Relaxed structures: BaTiH4

One point defect at a time was put into BaTiH4: H vacancy (9-fold site); Ba vacancy; Ba interstitial. The perfect cell has 42 atoms. Its lattice was held, and the atoms relaxed.

BaTiH4 (R-3m), relaxed in r2SCAN+SOC:
{"group": "R-3m", "cell": {"a": 3.537, "c": 19.552}, "sites": [["Ba", "3b", 0, 0, 0.5], ["H", "6c", 0, 0, 0.094], ["H", "6c", 0, 0, 0.3551], ["Ti", "3a", 0, 0, 0]]}

A neutral H vacancy (9-fold site) in BaTiH4 (R-3m), 42-atom cell, relaxed in r2SCAN (doubtful: the cells may differ in a second way, such as a distortion that only some of them made, so their differences needn't come from the stated change):
{"group": "R3", "cell": {"a": 9.357, "c": 19.559}, "sites": [["Ba", "3a", 0, 0, 0.3698], ["Ba", "9b", 0.0536, 0.8147, 0.0329], ["Ba", "9b", 0.1441, 0.4247, 0.3466], ["H", "3a", 0, 0, 0.5167], ["H", "3a", 0, 0, 0.7536], ["H", "3a", 0, 0, 0.9558], ["H", "9b", 0.0223, 0.7643, 0.1711], ["H", "9b", 0.0307, 0.827, 0.893], ["H", "9b", 0.0489, 0.7997, 0.6132], ["H", "9b", 0.0647, 0.8193, 0.4321], ["H", "9b", 0.0762, 0.401, 0.2162], ["H", "9b", 0.1354, 0.4147, 0.766], ["H", "9b", 0.1652, 0.4592, 0.4848], ["H", "9b", 0.1775, 0.4447, 0.9443], ["Ti", "3a", 0, 0, 0.8562], ["Ti", "9b", 0.0369, 0.5685, 0.1891], ["Ti", "9b", 0.1309, 0.3594, 0.8555]]}

A neutral H vacancy (9-fold site) in BaTiH4 (R-3m), 42-atom cell, relaxed in PBEsol:
{"group": "R3", "cell": {"a": 9.111, "c": 19.646}, "sites": [["Ba", "3a", 0, 0, 0.3685], ["Ba", "9b", 0.0504, 0.8128, 0.0215], ["Ba", "9b", 0.142, 0.4287, 0.3558], ["H", "3a", 0, 0, 0.5018], ["H", "3a", 0, 0, 0.7622], ["H", "3a", 0, 0, 0.9498], ["H", "9b", 0.0395, 0.7995, 0.616], ["H", "9b", 0.0436, 0.7976, 0.4311], ["H", "9b", 0.0439, 0.8211, 0.179], ["H", "9b", 0.0498, 0.8196, 0.8812], ["H", "9b", 0.14, 0.4358, 0.2173], ["H", "9b", 0.1474, 0.4319, 0.7651], ["H", "9b", 0.1561, 0.4306, 0.4918], ["H", "9b", 0.1575, 0.4484, 0.9451], ["Ti", "3a", 0, 0, 0.8568], ["Ti", "9b", 0.0577, 0.8143, 0.5236], ["Ti", "9b", 0.1076, 0.3906, 0.8551]]}

A neutral H vacancy (9-fold site) in BaTiH4 (R-3m), 42-atom cell, relaxed in r2SCAN+SOC (doubtful: the cells may differ in a second way, such as a distortion that only some of them made, so their differences needn't come from the stated change):
{"group": "R3", "cell": {"a": 9.358, "c": 19.552}, "sites": [["Ba", "3a", 0, 0, 0.6305], ["Ba", "9b", 0.0536, 0.2424, 0.3203], ["Ba", "9b", 0.1484, 0.7206, 0.6333], ["H", "3a", 0, 0, 0.0442], ["H", "3a", 0, 0, 0.247], ["H", "3a", 0, 0, 0.4827], ["H", "9b", 0.0091, 0.2664, 0.4505], ["H", "9b", 0.0389, 0.2071, 0.182], ["H", "9b", 0.0547, 0.2526, 0.9009], ["H", "9b", 0.0667, 0.2221, 0.7224], ["H", "9b", 0.0966, 0.6892, 0.4954], ["H", "9b", 0.1333, 0.7164, 0.0533], ["H", "9b", 0.1533, 0.7316, 0.2345], ["H", "9b", 0.1603, 0.6971, 0.7737], ["Ti", "3a", 0, 0, 0.1436], ["Ti", "9b", 0.0262, 0.4648, 0.4779], ["Ti", "9b", 0.1357, 0.7654, 0.1442]]}

A neutral Ba vacancy in BaTiH4 (R-3m), 42-atom cell, relaxed in r2SCAN (doubtful: the cells may differ in a second way, such as a distortion that only some of them made, so their differences needn't come from the stated change):
{"group": "R-3", "cell": {"a": 9.357, "c": 19.559}, "sites": [["Ba", "18f", 0.0476, 0.5169, 0.3745], ["H", "6c", 0, 0, 0.1924], ["H", "6c", 0, 0, 0.3461], ["H", "18f", 0.0009, 0.6124, 0.4976], ["H", "18f", 0.0011, 0.8227, 0.5464], ["H", "18f", 0.0458, 0.5135, 0.9241], ["H", "18f", 0.106, 0.5572, 0.7432], ["Ti", "3b", 0, 0, 0.5], ["Ti", "18f", 0.015, 0.5081, 0.8323]]}

A neutral Ba vacancy in BaTiH4 (R-3m), 42-atom cell, relaxed in PBEsol:
{"group": "R-3", "cell": {"a": 9.111, "c": 19.646}, "sites": [["Ba", "18f", 0.0451, 0.5158, 0.3737], ["H", "6c", 0, 0, 0.1927], ["H", "6c", 0, 0, 0.3544], ["H", "18f", 0.0001, 0.8175, 0.5466], ["H", "18f", 0.0015, 0.605, 0.4966], ["H", "18f", 0.0447, 0.5131, 0.9237], ["H", "18f", 0.1071, 0.8844, 0.0759], ["Ti", "3b", 0, 0, 0.5], ["Ti", "18f", 0.0229, 0.5123, 0.8321]]}

A neutral Ba vacancy in BaTiH4 (R-3m), 42-atom cell, relaxed in r2SCAN+SOC (doubtful: the cells may differ in a second way, such as a distortion that only some of them made, so their differences needn't come from the stated change):
{"group": "R-3", "cell": {"a": 9.358, "c": 19.552}, "sites": [["Ba", "18f", 0.0478, 0.5306, 0.8745], ["H", "6c", 0, 0, 0.1539], ["H", "6c", 0, 0, 0.3075], ["H", "18f", 0.0009, 0.3885, 0.9977], ["H", "18f", 0.0011, 0.1785, 0.0464], ["H", "18f", 0.0459, 0.5322, 0.4241], ["H", "18f", 0.1062, 0.549, 0.2432], ["Ti", "3a", 0, 0, 0], ["Ti", "18f", 0.015, 0.5069, 0.3323]]}
